Mg2Pd5Ag2Au3 (C2/m)

Mg2Pd5Ag2Au3 was modelled from Mg2Pd5Au5 (C2/m) by replacing 40% of the Au by Ag in an ordered pattern.

Method
r2SCAN: meta-GGA DFT (VASP), gave the structure
PBEsol: plane-wave DFT (VASP), relaxed for itself
SevenNet-l3i5: machine-learned potential, relaxed for itself
MS-PBEl: meta-GGA DFT (VASP), at the r2SCAN geometry

Computing times, on virtual CPUs of a shared Intel Xeon server
Method | k-points | One run
r2SCAN (VASP) | 9×9×4 | not given
r2SCAN (GPAW) | 9×9×4 | 23 min on 8 CPUs
PBEsol (VASP) | 9×9×4 | not given
MS-PBEl (VASP) | 9×9×4 | not given
SevenNet-l3i5 | n/a | under 1 s on 1 CPU
One run is the wall time to compute the 12-atom cell from scratch, at fixed geometry with those k-points, plus any analysis of its bands, orbitals and charges, which differs between methods.

MS-PBEl is a meta-GGA “made simple”, meant for molecules on metals. The density of states is a broadened average over interpolated bands, and can be 20% or more from the value at the Fermi level itself.

Structure
The crystal is monoclinic, C2/m (No. 12), with a = 12.035 Å, b = 4.046 Å, c = 8.888 Å, β = 116.6°. Its sites are Mg 4i (0.0868, 0, 0.747); Pd 2a (0, 0, 0), 4i (0.1646, 0, 0.497), 4i (0.2541, 0, 0.253); Au 2d (0, 1/2, 1/2), 4i (0.3356, 0, 0.002); Ag 4i (0.5881, 0, 0.253).

Properties
Formation energy (eV/atom): r2SCAN gives −0.366, PBEsol gives −0.353, SevenNet-l3i5 gives −0.356
Volume per atom (Å³): r2SCAN gives 16.12, PBEsol gives 15.69, SevenNet-l3i5 gives 16.70
Bulk modulus (GPa): SevenNet-l3i5 gives 118
Density of states within 0.4 eV of E_F (states/eV per atom): r2SCAN gives 0.34, PBEsol gives 0.38, MS-PBEl gives 0.40

It has no band gap in r2SCAN.

Stability
At 0 K, SevenNet-l3i5 finds no imaginary vibration in a supercell of 48 atoms. Its r2SCAN energy of mixing from Mg2Pd5Au5 and Mg2Pd5Ag5 in the C2/m structure is −17 meV/atom.